Relaxed structures: Hf2CN

One point defect at a time was put into Hf2CN: N vacancy; Hf vacancy (next to 4 C and 2 N). The perfect cell has 32 atoms. Its lattice was held, and the atoms relaxed.

A neutral N vacancy in Hf2CN (P4/mmm), 32-atom cell, relaxed in PBE (VASP):
{"group": "I4/mmm", "cell": {"a": 9.184, "c": 9.178}, "sites": [["C", "16n", 0, 0.2494, 0.2489], ["Hf", "4d", 0, 0.5, 0.25], ["Hf", "4e", 0, 0, 0.2589], ["Hf", "8f", 0.25, 0.25, 0.25], ["Hf", "8i", 0, 0.2583, 0], ["Hf", "8j", 0, 0.2515, 0.5], ["N", "2b", 0, 0, 0.5], ["N", "4c", 0, 0.5, 0], ["N", "8h", 0.2496, 0.2496, 0.5]]}

A neutral Hf vacancy (next to 4 C and 2 N) in Hf2CN (P4/mmm), 32-atom cell, relaxed in PBE (VASP):
{"group": "I4/mmm", "cell": {"a": 9.184, "c": 9.178}, "sites": [["C", "8i", 0, 0.2577, 0], ["C", "8j", 0, 0.2498, 0.5], ["Hf", "2b", 0, 0, 0.5], ["Hf", "4c", 0, 0.5, 0], ["Hf", "8h", 0.2476, 0.2476, 0], ["Hf", "16n", 0, 0.2457, 0.2457], ["N", "4d", 0, 0.5, 0.25], ["N", "4e", 0, 0, 0.2609], ["N", "8f", 0.25, 0.25, 0.25]]}
